Crystal record: Gd3CoAu2Cu3 (R-3)

The starting structure is that of Y3MnAu5 (R-3), with Y replaced by Gd, Mn replaced by Co, and the Au on one of its sites replaced by Cu.

VASP relaxed the atoms and the lattice in PBE+U, with PBE PAW potentials (Co, Cu, Gd, Au), a 520 eV cutoff, Gaussian smearing of 0.1 eV, U = 6 eV on Gd f and 4×4×4 k-points along the computed cell's own vectors. The spins are collinear and spin–orbit coupling is left out, so no moment has an orbital part. An atom's moment is the part within a sphere round it, so the atoms' moments needn't add up to the cell's. In a test, such moments on V to Ni lay typically 0.2 to 0.4 μB from measured ordered moments. In a test, a search of spin orders like the one below ended with antiparallel spins for three in four known antiferromagnets, and with parallel ones for seven in eight ferromagnets.

Computing times, on virtual CPUs of a shared Intel Xeon server
Method | k-points | Work | Runs | Total CPU time
PBE+U (VASP) | 4×4×4 | 1 cell of 18 atoms, relaxed | 7 | 35 h
A total includes any relaxation, mostly from another method's geometry, and further runs for band edges, spin states, other properties or references, whose cells and meshes can differ.

The PBE+U formation energy is against the pure elements, each relaxed by the same method, and has no fitted corrections. In a test on known compounds, such values lay typically 0.05 eV per atom from measured enthalpies, and over 0.18 in one case of ten. It doesn't show whether the crystal is stable against other compounds.

The crystal is trigonal, R-3 (No. 148, hexagonal axes), with a = 8.106 Å, c = 18.762 Å. These and the sites are of the conventional cell, and the computed one has 18 atoms.

Element | Site | Position | Spin moment in PBE+U (μB)
Co | 6c | 0, 0, 0.3543 | −1.47
Cu | 18f | 0.4019, 0.0208, 0.0490 | 0.00
Gd | 18f | 0.3956, 0.0379, 0.2329 | 6.97
Au | 3a | 0, 0, 0 | 0.02
Au | 3b | 0, 0, 1/2 | 0.03
Au | 6c | 0, 0, 0.2127 | −0.01

Property | Method and value
Net spin moment of the 18-atom cell | PBE+U gives 41.74 μB
Formation energy | PBE+U gives −0.301 eV/atom
Volume | PBE+U gives 19.77 Å³ per atom

In PBE+U the state given has antiparallel spins that don't cancel, and no gap or one of under 0.1 eV. Its spins started with sizes of 2.5 μB on Co and 7 μB on Gd. The crystal was first relaxed from a start with the spin of Gd opposed to those of the 3d metals, and two other patterns of signs were then tried at that geometry. The first state is the one given. The nearest other had parallel spins, with a net moment of 46.89 μB for this cell, and lay 11 meV per atom of Co or Gd above it. An order that wasn't tried may lie lower. The relaxation kept the symmetry of the atoms and their starting spins. Any distortions of under 0.02 Å were then averaged out.